Relaxed structures: Sc4RhPd2Ag

Films of Sc4RhPd2Ag with (10-10) faces were cut to different thicknesses. Each has the bulk's composition, and bare surfaces. Indices refer to the conventional cell of the ordered crystal (R-3m). On the cubic axes of the simpler crystal in which Rh and Ag aren't told apart, (10-10) is of the type {211}. The in-plane lattice was held at the bulk's, and all atoms relaxed.

Sc4RhPd2Ag (R-3m), relaxed in PBEsol:
{"group": "R-3m", "cell": {"a": 4.629, "c": 22.746}, "sites": [["Ag", "3b", 0, 0, 0.5], ["Pd", "6c", 0, 0, 0.2505], ["Rh", "3a", 0, 0, 0], ["Sc", "6c", 0, 0, 0.1204], ["Sc", "6c", 0, 0, 0.3716]]}

The (10-10) surface of Sc4RhPd2Ag (R-3m), 4.0 Å film, relaxed in r2SCAN:
24
Lattice="4.667 0 0 0 22.9624 0 0 0 15.6725" pbc="T T F"
Ag 2.333 19.189 6.395
Sc 2.333 22.169 6.359
Sc 2.333 4.963 6.508
Sc 2.333 15.97 6.455
Pd 2.333 2.148 6.751
Sc 2.333 10.351 6.751
Rh 2.333 7.761 7.01
Pd 2.333 13.323 6.985
Pd 0 20.974 7.494
Sc 0 18.062 7.746
Sc 0 0.83 7.838
Ag 0 3.827 7.836
Sc 0 6.824 7.835
Rh 0 15.308 7.836
Sc 0 12.554 7.926
Pd 0 9.643 8.179
Pd 2.333 17.294 8.688
Rh 2.333 22.855 8.662
Pd 2.333 5.506 8.922
Sc 2.333 20.266 8.922
Sc 2.333 2.691 9.164
Sc 2.333 14.647 9.218
Sc 2.333 8.447 9.313
Ag 2.333 11.428 9.277

The (10-10) surface of Sc4RhPd2Ag (R-3m), 4.0 Å film, relaxed in PBEsol:
24
Lattice="4.6293 0 0 0 22.7465 0 0 0 15.6725" pbc="T T F"
Ag 2.315 19.021 6.439
Sc 2.315 21.957 6.375
Sc 2.315 4.909 6.505
Sc 2.315 15.832 6.458
Sc 2.315 10.258 6.73
Pd 2.315 2.123 6.77
Rh 2.315 7.691 7.005
Pd 2.315 13.212 6.988
Pd 0 20.782 7.525
Sc 0 17.899 7.744
Sc 0 0.828 7.834
Ag 0 3.791 7.836
Sc 0 6.754 7.838
Rh 0 15.164 7.836
Sc 0 12.43 7.929
Pd 0 9.546 8.147
Pd 2.315 17.116 8.685
Rh 2.315 22.638 8.668
Pd 2.315 5.459 8.902
Sc 2.315 20.07 8.942
Sc 2.315 2.673 9.167
Ag 2.315 11.307 9.234
Sc 2.315 14.497 9.215
Sc 2.315 8.372 9.297

The (10-10) surface of Sc4RhPd2Ag (R-3m), 5.3 Å film, relaxed in r2SCAN:
32
Lattice="4.667 0 0 0 22.9624 0 0 0 17.0088" pbc="T T F"
Sc 2.333 4.974 6.421
Sc 2.333 10.3 6.641
Ag 2.333 19.12 6.603
Sc 2.333 22.078 6.597
Sc 2.333 16.02 6.691
Pd 2.333 2.054 6.767
Rh 2.333 7.602 6.815
Pd 2.333 13.228 6.854
Sc 0 1.056 7.725
Ag 0 3.974 7.681
Sc 0 6.989 7.655
Sc 0 12.506 7.765
Sc 0 18.098 7.83
Pd 0 21.157 7.863
Pd 0 9.732 7.983
Rh 0 15.398 8.014
Pd 2.333 5.576 9.025
Rh 2.333 22.872 8.995
Pd 2.333 17.114 9.145
Sc 2.333 2.802 9.244
Sc 2.333 20.173 9.179
Ag 2.333 11.334 9.328
Sc 2.333 14.252 9.284
Sc 2.333 8.319 9.354
Pd 0 2.08 10.155
Rh 0 7.706 10.194
Pd 0 13.255 10.242
Sc 0 22.251 10.318
Sc 0 5.008 10.368
Sc 0 16.193 10.411
Ag 0 19.151 10.406
Sc 0 10.334 10.588

The (10-10) surface of Sc4RhPd2Ag (R-3m), 5.3 Å film, relaxed in PBEsol:
32
Lattice="4.6293 0 0 0 22.7465 0 0 0 17.0088" pbc="T T F"
Sc 2.315 4.92 6.445
Sc 2.315 10.21 6.627
Ag 2.315 18.954 6.635
Sc 2.315 21.877 6.609
Sc 2.315 15.873 6.689
Pd 2.315 2.04 6.788
Rh 2.315 7.545 6.835
Pd 2.315 13.119 6.865
Sc 0 1.04 7.731
Ag 0 3.93 7.723
Sc 0 6.895 7.677
Sc 0 12.378 7.763
Sc 0 17.925 7.827
Pd 0 20.953 7.879
Pd 0 9.624 7.978
Rh 0 15.244 8.01
Pd 2.315 5.54 9.031
Rh 2.315 22.667 8.999
Pd 2.315 16.958 9.13
Sc 2.315 2.786 9.245
Sc 2.315 19.986 9.182
Sc 2.315 8.269 9.332
Ag 2.315 11.235 9.286
Sc 2.315 14.124 9.278
Pd 0 2.045 10.144
Rh 0 7.619 10.174
Pd 0 13.125 10.221
Sc 0 22.038 10.32
Sc 0 4.954 10.382
Sc 0 16.034 10.4
Ag 0 18.957 10.374
Sc 0 10.244 10.564

The (10-10) surface of Sc4RhPd2Ag (R-3m), 6.7 Å film, relaxed in r2SCAN:
40
Lattice="4.667 0 0 0 22.9624 0 0 0 18.3451" pbc="T T F"
Ag 2.333 19.119 6.421
Sc 2.333 10.287 6.526
Sc 2.333 16.022 6.492
Sc 2.333 5.01 6.569
Sc 2.333 22.155 6.635
Pd 2.333 13.216 6.669
Pd 2.333 2.05 6.852
Rh 2.333 7.59 6.855
Sc 0 12.556 7.66
Sc 0 18.068 7.742
Sc 0 6.95 7.825
Rh 0 15.426 7.837
Sc 0 1.043 7.891
Ag 0 3.996 7.874
Pd 0 21.217 7.864
Pd 0 9.766 8.008
Sc 2.333 20.106 9.048
Sc 2.333 14.4 9.097
Pd 2.333 17.245 9.088
Rh 2.333 0 9.173
Sc 2.333 8.562 9.248
Ag 2.333 11.481 9.173
Sc 2.333 2.856 9.298
Pd 2.333 5.717 9.257
Pd 0 13.196 10.337
Pd 0 1.745 10.481
Rh 0 7.536 10.508
Sc 0 16.013 10.52
Ag 0 18.966 10.471
Sc 0 21.92 10.454
Sc 0 4.895 10.603
Sc 0 10.406 10.685
Rh 2.333 15.373 11.49
Pd 2.333 20.912 11.493
Sc 2.333 0.808 11.71
Pd 2.333 9.746 11.676
Sc 2.333 12.676 11.819
Sc 2.333 17.952 11.776
Ag 2.333 3.843 11.924
Sc 2.333 6.94 11.853

The (10-10) surface of Sc4RhPd2Ag (R-3m), 6.7 Å film, relaxed in PBEsol:
40
Lattice="4.6293 0 0 0 22.7465 0 0 0 18.3451" pbc="T T F"
Sc 2.315 10.204 6.535
Sc 2.315 15.881 6.522
Ag 2.315 18.946 6.465
Sc 2.315 4.953 6.573
Sc 2.315 21.94 6.648
Pd 2.315 13.109 6.702
Pd 2.315 2.028 6.859
Rh 2.315 7.528 6.863
Sc 0 12.434 7.685
Sc 0 6.871 7.826
Sc 0 17.905 7.762
Sc 0 1.027 7.89
Ag 0 3.948 7.878
Rh 0 15.276 7.862
Pd 0 21.004 7.882
Pd 0 9.663 8.001
Sc 2.315 14.26 9.111
Pd 2.315 17.079 9.105
Sc 2.315 19.916 9.06
Rh 2.315 0 9.173
Pd 2.315 5.668 9.24
Sc 2.315 8.486 9.234
Ag 2.315 11.373 9.173
Sc 2.315 2.83 9.285
Pd 0 13.083 10.344
Pd 0 1.742 10.464
Rh 0 7.47 10.483
Sc 0 15.875 10.519
Ag 0 18.798 10.467
Sc 0 21.72 10.455
Sc 0 4.841 10.583
Sc 0 10.312 10.66
Rh 2.315 15.218 11.482
Pd 2.315 20.719 11.486
Pd 2.315 9.638 11.643
Sc 2.315 0.807 11.697
Sc 2.315 6.866 11.823
Sc 2.315 12.543 11.81
Sc 2.315 17.794 11.772
Ag 2.315 3.801 11.88
